Computed properties of HfZr2VN2 (Amm2)

HfZr2VN2 was modelled from HfZr2TiN2 (Amm2; itself made from Hf2N by substitution) by replacing Ti by V.

Method
Structure relaxed by PBEsol in the program VASP. Relaxed separately: the machine-learned potential SevenNet-l3i5.

Computing times, on virtual CPUs of a shared server
Method | k-points | One run
PBEsol (VASP) | 11×7×7 | 3.3 min on 1 CPU
SevenNet-l3i5 | n/a | under 1 s on 1 CPU
One run is the wall time to compute the 6-atom cell from scratch, at fixed geometry with those k-points, plus any analysis of its bands, orbitals and charges, which differs between methods.

The density of states is a broadened average over interpolated bands, and can be 20% or more from the value at the Fermi level itself.

Structure
The crystal is orthorhombic (Amm2). Its primitive cell in POSCAR format:
HfZr2VN2
1.0
-3.1555 0 0
0 3.8284 -3.5158
0 -3.8284 -3.5158
N V Zr Hf
2 1 2 1
Direct
0 0.9868 0.9868
0.5 0.5189 0.5189
0 0.7004 0.7004
0.5 0.7892 0.2048
0.5 0.2048 0.7892
0 0.2998 0.2998

Properties
Property | Method and value
Formation energy (eV/atom) | PBEsol gives −1.261, SevenNet-l3i5 gives −1.090
Volume per atom (Å³) | PBEsol gives 14.16, SevenNet-l3i5 gives 14.56
Density of states at E_F (states/eV per atom) | PBEsol gives 0.52

It has no band gap in PBEsol, and the states at the Fermi level are mainly V d and Zr d.

Stability
At 0 K, SevenNet-l3i5 finds it unstable against strain.